Relaxed structures: ZnSnAsSb

In ZnSnAsSb, every Zn atom was replaced by Mg or Cu. Each began in the structure of ZnSnAsSb, and the atoms and the lattice relaxed within its symmetry.

ZnSnAsSb (R3m), relaxed in TM (VASP):
{"group": "R3m", "cell": {"a": 4.246, "c": 21.114}, "sites": [["As", "3a", 0, 0, 0.3483], ["Sb", "3a", 0, 0, 0.8689], ["Sn", "3a", 0, 0, 0.4706], ["Zn", "3a", 0, 0, 0.0016]]}

MgSnAsSb (R3m), relaxed in TM (VASP):
{"group": "R3m", "cell": {"a": 4.403, "c": 21.557}, "sites": [["As", "3a", 0, 0, 0.6478], ["Mg", "3a", 0, 0, 0.9983], ["Sb", "3a", 0, 0, 0.1354], ["Sn", "3a", 0, 0, 0.5291]]}

CuSnAsSb (R3m), relaxed in PBEsol (our DFT code):
{"group": "R3m", "cell": {"a": 4.108, "c": 21.055}, "sites": [["As", "3a", 0, 0, 0.3463], ["Cu", "3a", 0, 0, 0.9981], ["Sb", "3a", 0, 0, 0.8751], ["Sn", "3a", 0, 0, 0.4698]]}

CuSnAsSb (R3m), relaxed in TM (VASP):
{"group": "R3m", "cell": {"a": 4.096, "c": 21.006}, "sites": [["As", "3a", 0, 0, 0.3461], ["Cu", "3a", 0, 0, 0.9987], ["Sb", "3a", 0, 0, 0.8752], ["Sn", "3a", 0, 0, 0.4694]]}
